Relaxed structures: TaNb3C4

One point defect at a time was put into TaNb3C4: Nb vacancy (site 1 of 2); Ta vacancy; B interstitial. The perfect cell has 32 atoms. Its lattice was held, and the atoms relaxed.

TaNb3C4 (P-6m2), relaxed in PBEsol (GPAW):
{"group": "P-6m2", "cell": {"a": 3.673, "c": 8.798}, "sites": [["C", "1c", "1/3", "2/3", 0], ["C", "1d", "1/3", "2/3", 0.5], ["C", "2i", "2/3", "1/3", 0.2506], ["Nb", "1e", "2/3", "1/3", 0], ["Nb", "2h", "1/3", "2/3", 0.2496], ["Ta", "1f", "2/3", "1/3", 0.5]]}

A neutral Nb vacancy (site 1 of 2) in TaNb3C4 (P-6m2), 32-atom cell, relaxed in PBEsol (GPAW):
{"group": "P-6m2", "cell": {"a": 7.347, "c": 8.798}, "sites": [["C", "1e", "2/3", "1/3", 0], ["C", "1f", "2/3", "1/3", 0.5], ["C", "2g", 0, 0, 0.2529], ["C", "3j", 0.1644, 0.3289, 0], ["C", "3k", 0.1745, 0.3489, 0.5], ["C", "6n", 0.5005, 0.0009, 0.2496], ["Nb", "2i", "2/3", "1/3", 0.2531], ["Nb", "3k", 0.0031, 0.5016, 0.5], ["Nb", "6n", 0.1642, 0.3283, 0.2531], ["Ta", "1a", 0, 0, 0], ["Ta", "3j", 0.0022, 0.5011, 0]]}

A neutral Ta vacancy in TaNb3C4 (P-6m2), 32-atom cell, relaxed in PBEsol (GPAW):
{"group": "P-6m2", "cell": {"a": 7.347, "c": 8.798}, "sites": [["C", "1e", "2/3", "1/3", 0], ["C", "1f", "2/3", "1/3", 0.5], ["C", "2g", 0, 0, 0.2459], ["C", "3j", 0.1746, 0.3493, 0], ["C", "3k", 0.1645, 0.3291, 0.5], ["C", "6n", 0.5006, 0.0013, 0.2488], ["Nb", "1b", 0, 0, 0.5], ["Nb", "2i", "2/3", "1/3", 0.25], ["Nb", "3k", 0.0025, 0.5012, 0.5], ["Nb", "6n", 0.1639, 0.3278, 0.2477], ["Ta", "3j", 0.0023, 0.5011, 0]]}

A neutral B interstitial in TaNb3C4 (P-6m2), 32-atom cell, relaxed in PBEsol (GPAW):
33
Lattice="7.347 0 0 -3.6735 6.3627 0 0 0 8.7983" pbc="T T T"
C 3.374 2.358 1.946
Nb 0.313 4.125 1.948
Nb 1.789 0.955 1.96
Nb 5.329 1.227 1.956
C -0.079 2.013 1.967
Nb 3.8 4.432 1.96
C -1.462 5.154 1.965
C 1.948 5.516 1.967
C 1.79 0.94 4.146
C 5.274 1.257 4.146
Ta -0.032 2.04 4.146
Ta 3.488 2.293 4.146
C 0.35 4.104 4.146
C 3.815 4.439 4.146
Ta -1.584 5.223 4.146
Ta 1.947 5.464 4.146
Nb 1.789 0.955 6.333
Nb 5.329 1.227 6.336
C -0.079 2.013 6.326
C 3.374 2.358 6.347
Nb 0.313 4.125 6.344
Nb 3.8 4.432 6.332
C -1.462 5.154 6.327
C 1.948 5.516 6.326
C 1.693 0.793 8.545
C 5.176 1.314 8.545
Nb -0.131 2.034 8.545
Nb 3.411 2.337 8.545
C 0.544 3.991 8.545
C 3.893 4.598 8.545
Nb -1.37 5.1 8.545
Nb 1.904 5.551 8.545
B -3.252 6.185 8.545
